Relaxed structures: RuPt3

Films of RuPt3 with (110) faces were cut to different thicknesses. Each has the bulk's composition, and bare surfaces. Indices refer to the conventional cell of the ordered crystal (P4/mmm). On the cubic axes of the simpler crystal in which Ru and Pt aren't told apart, (110) is of the type {100}. The in-plane lattice was held at the bulk's, and all atoms relaxed.

RuPt3 (P4/mmm), relaxed in r2SCAN:
{"group": "P4/mmm", "cell": {"a": 2.748, "c": 7.85}, "sites": [["Pt", "1b", 0, 0, 0.5], ["Pt", "2h", 0.5, 0.5, 0.2376], ["Ru", "1a", 0, 0, 0]]}

RuPt3 (P4/mmm), relaxed in r2SCAN+SOC:
{"group": "P4/mmm", "cell": {"a": 2.747, "c": 7.853}, "sites": [["Pt", "1b", 0, 0, 0.5], ["Pt", "2h", 0.5, 0.5, 0.238], ["Ru", "1a", 0, 0, 0]]}

The (110) surface of RuPt3 (P4/mmm), 3.9 Å film, relaxed in r2SCAN:
8
Lattice="7.85 0 0 0 3.8861 0 0 0 14.9364" pbc="T T F"
Pt 1.958 0 6.507
Pt 5.892 0 6.507
Pt 3.925 1.943 6.506
Ru 0 1.943 6.741
Ru 0 0 8.196
Pt 3.925 0 8.43
Pt 1.958 1.943 8.429
Pt 5.892 1.943 8.429

The (110) surface of RuPt3 (P4/mmm), 3.9 Å film, relaxed in PBEsol:
8
Lattice="7.8054 0 0 0 3.8656 0 0 0 14.9364" pbc="T T F"
Pt 1.949 0 6.52
Pt 5.856 0 6.52
Pt 3.903 1.933 6.513
Ru 0 1.933 6.728
Ru 0 0 8.209
Pt 3.903 0 8.424
Pt 1.949 1.933 8.417
Pt 5.856 1.933 8.417

The (110) surface of RuPt3 (P4/mmm), 5.8 Å film, relaxed in r2SCAN:
12
Lattice="7.85 0 0 0 3.8861 0 0 0 16.8728" pbc="T T F"
Pt 1.864 0 6.528
Pt 5.986 0 6.528
Pt 3.925 1.943 6.52
Ru 0 1.943 6.651
Ru 0 0 8.436
Pt 3.925 0 8.436
Pt 1.925 1.943 8.436
Pt 5.925 1.943 8.436
Ru 0 1.943 10.222
Pt 1.864 0 10.345
Pt 5.986 0 10.345
Pt 3.925 1.943 10.353

The (110) surface of RuPt3 (P4/mmm), 5.8 Å film, relaxed in PBEsol:
12
Lattice="7.8054 0 0 0 3.8656 0 0 0 16.8728" pbc="T T F"
Pt 1.866 0 6.542
Pt 5.94 0 6.542
Pt 3.903 1.933 6.529
Ru 0 1.933 6.653
Ru 0 0 8.436
Pt 3.903 0 8.436
Pt 1.913 1.933 8.436
Pt 5.892 1.933 8.436
Ru 0 1.933 10.22
Pt 1.866 0 10.331
Pt 5.94 0 10.331
Pt 3.903 1.933 10.343

The (110) surface of RuPt3 (P4/mmm), 7.7 Å film, relaxed in r2SCAN:
16
Lattice="7.85 0 0 0 3.8861 0 0 0 18.8093" pbc="T T F"
Pt 1.931 0 6.513
Pt 5.919 0 6.513
Pt 3.925 1.943 6.543
Ru 0 1.943 6.634
Ru 0 0 8.264
Pt 1.862 1.943 8.448
Pt 5.988 1.943 8.448
Pt 3.925 0 8.451
Pt 1.862 0 10.361
Pt 5.988 0 10.361
Pt 3.925 1.943 10.358
Ru 0 1.943 10.546
Ru 0 0 12.176
Pt 3.925 0 12.266
Pt 1.931 1.943 12.296
Pt 5.919 1.943 12.296

The (110) surface of RuPt3 (P4/mmm), 7.7 Å film, relaxed in PBEsol:
16
Lattice="7.8054 0 0 0 3.8656 0 0 0 18.8093" pbc="T T F"
Pt 1.915 0 6.536
Pt 5.89 0 6.536
Ru 0 1.933 6.643
Pt 3.903 1.933 6.554
Ru 0 0 8.307
Pt 3.903 0 8.452
Pt 1.86 1.933 8.45
Pt 5.946 1.933 8.45
Pt 1.86 0 10.359
Pt 5.946 0 10.359
Pt 3.903 1.933 10.358
Ru 0 1.933 10.502
Ru 0 0 12.167
Pt 3.903 0 12.255
Pt 1.915 1.933 12.273
Pt 5.89 1.933 12.273

The (110) surface of RuPt3 (P4/mmm), 9.7 Å film, relaxed in r2SCAN:
20
Lattice="7.85 0 0 0 3.8861 0 0 0 20.7457" pbc="T T F"
Pt 1.92 0 6.517
Pt 5.93 0 6.517
Pt 3.925 1.943 6.531
Ru 0 1.943 6.641
Ru 0 0 8.307
Pt 1.894 1.943 8.45
Pt 5.956 1.943 8.45
Pt 3.925 0 8.467
Pt 1.819 0 10.373
Pt 6.031 0 10.373
Ru 0 1.943 10.373
Pt 3.925 1.943 10.373
Pt 3.925 0 12.279
Pt 1.894 1.943 12.296
Pt 5.956 1.943 12.296
Ru 0 0 12.439
Ru 0 1.943 14.104
Pt 1.92 0 14.229
Pt 5.93 0 14.229
Pt 3.925 1.943 14.214

The (110) surface of RuPt3 (P4/mmm), 9.7 Å film, relaxed in PBEsol:
20
Lattice="7.8054 0 0 0 3.8656 0 0 0 20.7457" pbc="T T F"
Pt 1.908 0 6.542
Pt 5.897 0 6.542
Pt 3.903 1.933 6.549
Ru 0 1.933 6.651
Ru 0 0 8.341
Pt 3.903 0 8.469
Pt 1.884 1.933 8.455
Pt 5.921 1.933 8.455
Pt 1.823 0 10.373
Pt 5.982 0 10.373
Ru 0 1.933 10.373
Pt 3.903 1.933 10.373
Pt 3.903 0 12.277
Pt 1.884 1.933 12.291
Pt 5.921 1.933 12.291
Ru 0 0 12.404
Ru 0 1.933 14.095
Pt 1.908 0 14.204
Pt 5.897 0 14.204
Pt 3.903 1.933 14.197

The (110) surface of RuPt3 (P4/mmm), 9.7 Å film, relaxed in r2SCAN+SOC:
20
Lattice="7.8528 0 0 0 3.8851 0 0 0 20.7457" pbc="T T F"
Pt 1.921 0 6.52
Pt 5.932 0 6.52
Pt 3.926 1.943 6.53
Ru 0 1.943 6.635
Ru 0 0 8.32
Pt 1.891 1.943 8.444
Pt 5.962 1.943 8.444
Pt 3.926 0 8.456
Pt 1.834 0 10.373
Pt 6.019 0 10.373
Ru 0 1.943 10.373
Pt 3.926 1.943 10.373
Pt 3.926 0 12.29
Pt 1.891 1.943 12.301
Pt 5.962 1.943 12.301
Ru 0 0 12.425
Ru 0 1.943 14.11
Pt 1.921 0 14.225
Pt 5.932 0 14.225
Pt 3.926 1.943 14.215
